Relaxed structures: BaMgAu

One point defect at a time was put into BaMgAu: Mg-on-Ba antisite; Mg interstitial. The perfect cell has 27 atoms. Its lattice was held, and the atoms relaxed.

BaMgAu (P31m), relaxed in r2SCAN:
{"group": "P31m", "cell": {"a": 8.323, "c": 4.439}, "sites": [["Au", "1a", 0, 0, 0.0001], ["Au", "2b", "1/3", "2/3", 0.5001], ["Ba", "3c", 0, 0.5807, 0.9999], ["Mg", "3c", 0, 0.2182, 0.5]]}

BaMgAu (P31m), relaxed in PBEsol:
{"group": "P31m", "cell": {"a": 8.092, "c": 4.452}, "sites": [["Au", "1a", 0, 0, 0.9999], ["Au", "2b", "1/3", "2/3", 0.5002], ["Ba", "3c", 0, 0.583, 0], ["Mg", "3c", 0, 0.2263, 0.4999]]}

A neutral Mg-on-Ba antisite in BaMgAu (P31m), 27-atom cell, relaxed in r2SCAN:
27
Lattice="8.3234 0 4.4386 -4.1617 7.2083 4.4386 -4.1617 -7.2083 4.4386" pbc="T T T"
Mg 1.156 -1.489 2.116
Mg 1.156 1.489 2.116
Mg -1.633 0 2.187
Au 0.107 0 4.395
Ba -1.649 -3.012 4.473
Ba -1.649 3.012 4.473
Ba 3.512 0 4.579
Au -0.174 -5.257 6.474
Au -0.174 5.257 6.474
Au 4.347 -2.549 6.659
Mg 0.768 -1.476 6.73
Mg 0.768 1.476 6.73
Au 4.347 2.549 6.659
Au -4.312 -1.992 6.846
Au -4.312 1.992 6.846
Mg -2.176 0 7.025
Ba 2.459 -4.212 8.802
Au -8.14 0 8.845
Mg -5.097 0 8.839
Ba 3.574 0 8.778
Ba 2.459 4.212 8.802
Ba -1.811 -3.084 8.906
Ba -1.811 3.084 8.906
Au -0.006 0 8.955
Mg -2.13 0 10.799
Mg 1.049 -1.558 11.115
Mg 1.049 1.558 11.115

A neutral Mg-on-Ba antisite in BaMgAu (P31m), 27-atom cell, relaxed in PBEsol:
27
Lattice="8.0923 0 4.4517 -4.0461 7.0081 4.4517 -4.0461 -7.0081 4.4517" pbc="T T T"
Mg 1.069 -1.511 2.157
Mg -1.726 0 2.217
Mg 1.069 1.511 2.157
Ba -1.634 -2.937 4.475
Au 0.025 0 4.451
Ba 3.392 0 4.531
Ba -1.634 2.937 4.475
Au -0.126 -5.027 6.514
Au -0.126 5.027 6.514
Au 4.126 -2.402 6.68
Mg 0.867 -1.529 6.707
Mg 0.867 1.529 6.707
Au 4.126 2.402 6.68
Au -4.157 -2.013 6.841
Au -4.157 2.013 6.841
Mg -2.02 0 6.88
Ba 3.431 0 8.85
Ba 2.375 -4.093 8.869
Ba -1.725 -2.942 8.909
Au -7.96 0 8.889
Mg -4.888 0 8.879
Au 0.035 0 8.934
Ba -1.725 2.942 8.909
Ba 2.375 4.093 8.869
Mg -1.993 0 10.937
Mg 1.012 -1.553 11.164
Mg 1.012 1.553 11.164

A neutral Mg interstitial in BaMgAu (P31m), 27-atom cell, relaxed in r2SCAN:
28
Lattice="8.3234 0 4.4386 -4.1617 7.2083 4.4386 -4.1617 -7.2083 4.4386" pbc="T T T"
Mg 1.059 -1.722 2.23
Mg -1.599 -0.15 2.203
Mg 1.105 1.372 2.174
Ba -2.133 -3.058 4.36
Au 0.049 -0.029 4.396
Ba 3.553 0.103 4.5
Ba -4.17 0.624 4.456
Ba -1.39 3.004 4.499
Au -4.093 7.076 4.469
Mg 0.796 -1.912 6.243
Au -4.658 -2.099 6.407
Au -0.167 -4.63 6.564
Mg -1.638 -0.104 6.593
Au 4.027 2.724 6.629
Au -4.038 2.841 6.739
Au -0.062 5.096 6.683
Mg 1.139 1.237 6.798
Au 3.613 -2.059 6.88
Ba 2.455 -4.555 8.814
Ba -1.884 -3.039 8.795
Ba -4.653 0.143 8.787
Mg 1.798 -1.376 8.871
Au -0.362 0.003 8.919
Ba -1.62 2.941 8.886
Ba 2.157 4.115 9.044
Mg 1.009 1.108 11.021
Mg -1.822 -0.31 11.185
Mg 0.866 -1.955 11.496

A neutral Mg interstitial in BaMgAu (P31m), 27-atom cell, relaxed in PBEsol:
28
Lattice="8.0923 0 4.4517 -4.0461 7.0081 4.4517 -4.0461 -7.0081 4.4517" pbc="T T T"
Mg -1.717 -0.141 2.177
Mg 1.001 1.406 2.194
Mg 0.982 -1.714 2.272
Ba -2.008 -2.954 4.404
Au -0.055 -0.02 4.406
Ba 3.402 0.065 4.449
Ba -1.393 2.95 4.506
Au -3.989 6.842 4.494
Mg 0.774 -1.787 6.321
Au -4.401 -2.039 6.45
Au -0.108 -4.555 6.609
Au 3.931 2.589 6.565
Mg -1.746 -0.04 6.671
Au -0.002 4.81 6.72
Mg 1.081 1.374 6.76
Au -3.965 2.611 6.807
Au 3.656 -1.968 6.881
Ba 2.421 -4.464 8.803
Ba -1.808 -2.943 8.79
Mg 1.838 -1.417 8.911
Au -0.265 0.034 8.916
Ba -4.582 0.075 8.897
Ba 4.014 0.654 8.883
Ba -1.593 2.877 8.964
Ba 2.146 4.011 9.068
Mg 1.068 1.156 11.075
Mg -1.807 -0.266 11.171
Mg 0.846 -1.905 11.485
